HfMoSi (Fmmm)

HfMoSi was derived from ZrMoSi (Fmmm; itself made from Ta2Si by substitution) by replacing Zr by Hf.

Method
We optimised the atoms and lattice with plane-wave r2SCAN, keeping the symmetry. For comparison we relaxed it with the hybrid HSE06.

Computing times, on virtual CPUs of a shared AMD EPYC server
Method | k-points | One run
r2SCAN | 10×10×10 | 66 s on 1 CPU
r2SCAN+SOC | 10×10×10 | 2.7 min on 2 CPUs
HSE06 | 8×8×8 | 48 s on 6 CPUs
PBEsol+DMFT (w2dynamics) | 8×8×8 | not given
One run is the wall time to compute the 6-atom cell from scratch, at fixed geometry with those k-points, plus any analysis of its bands, orbitals and charges, which differs between methods. DMFT's k-points and times are for primitive cells, which can have fewer atoms, and one run covers its bands and all the iterations of its loop.

The plasma energy is the unscreened one, from the bands' slopes on the Fermi surface, which was sampled on a fine grid of its own, and not on the k-mesh. It is not the plasmon's energy, which is shifted by transitions between bands. Among metals that have been measured, Drude fits to optical data mostly come within 10% of such values for simple and noble metals. They are up to about 40% lower for transition metals and their compounds, and lower still for strongly correlated ones. The mean over directions is a root mean square. Spin-orbit coupling can matter with Hf: in tests on metals with 5d elements, it lowered the plasma energy by 5% typically and 17% at most. The resistivity is only the part that phonons cause in a perfect, ordered crystal, by the Boltzmann equation with harmonic phonons and no thermal expansion. In tests, half of 74 compounds measured 1.1 to 2 times r2SCAN's value, or 1.2 to 2.1 times PBEsol's, in part from their defects. A quarter measured more, carbides often several times as much, and a few about a third less than was computed. Spin-orbit coupling is left out, and can matter with Hf: in tests with Ta, W, Re, Ir and Pt, leaving it out put the resistivity 4 to 36% low. The mean over directions is the inverse of the mean conductivity, and is near a polycrystal's value. HSE06 tends to make a metal's bands too wide and its moments too large, so a GGA is often nearer to measurement.

Structure
The crystal is orthorhombic (Fmmm). Its primitive cell in POSCAR format:
HfMoSi
1.0
0 4.4897 4.2189
2.5524 0 4.2189
2.5524 4.4897 0
Si Hf Mo
2 2 2
Direct
0.25 0.25 0.25
0.75 0.75 0.75
0.163 0.163 0.837
0.837 0.837 0.163
0.3415 0.6585 0.3415
0.6585 0.3415 0.6585

Stability
At 0 K, r2SCAN finds no imaginary vibration in a supercell of 162 atoms.

Properties
Property | Method and value
Formation energy (eV/atom) | r2SCAN gives −0.509, HSE06 gives −0.494
Volume per atom (Å³) | r2SCAN gives 16.12, HSE06 gives 16.05
Resistivity from phonons at 300 K (mean over directions), in μΩ cm | r2SCAN gives 51.5
Drude plasma energy (mean over directions), in eV | r2SCAN gives 3.73

It has no band gap in r2SCAN, and the states at the Fermi level are mainly Mo d and Hf d. It has none in HSE06 either. Dynamical mean-field theory (PBEsol+DMFT in w2dynamics; U = 3.2 eV and J = 0.53 eV on Mo d) describes the paramagnet at 600 K. Such results depend on U and J. The paramagnet is a Fermi liquid. It has a mass enhancement of 1.1 and no large unscreened d moment.